Li2La2PbSi2 (Cmc21)

This crystal was built from Li2La2Ge3 (Cmcm) by replacing 66.7% of the Ge by Si in an ordered pattern, then replacing Ge by Pb.

How was it computed?
Structure relaxed by PBEsol in the program VASP. Relaxed separately: the machine-learned potential PET-OMat-S.

Computing times, on virtual CPUs of a shared Intel Xeon server
Method | k-points | One run
PBEsol (VASP) | 8×5×8 | 4 min on 12 CPUs
HSE06+D3(BJ) (VASP) | 4×3×4 | 18 min on 16 CPUs
PET-OMat-S | n/a | under 1 s on 1 CPU
One run is the wall time to compute the 14-atom cell from scratch, at fixed geometry with those k-points, plus any analysis of its bands, orbitals and charges, which differs between methods.

Where are the atoms?
The crystal is orthorhombic (Cmc21). Its primitive cell in POSCAR format:
Li2La2PbSi2
1.0
4.5298 0 0
0 0 7.1922
2.2649 -9.6527 0
Li Pb Si La
4 2 4 4
Direct
0.1913 0.5682 0.6174
0.8087 0.0682 0.3826
0.8046 0.4397 0.3908
0.1954 0.9397 0.6092
0.064 0.0599 0.872
0.936 0.5599 0.128
0.9337 0.9346 0.1327
0.0663 0.4346 0.8673
0.2786 0.2515 0.4428
0.7214 0.7515 0.5572
0.4453 0.2339 0.1095
0.5547 0.7339 0.8905
0.6626 0.2622 0.6748
0.3374 0.7622 0.3252

What is known of its stability?
At 0 K, PET-OMat-S finds no imaginary vibration in a supercell of 56 atoms.

What does the calculation predict?
Method | Formation energy (eV/atom) | Volume per atom (Å³) | Bulk modulus (GPa)
PBEsol | −0.531 | 22.46 | n/a
PET-OMat-S | −0.504 | 23.36 | 54

It has no band gap in PBEsol.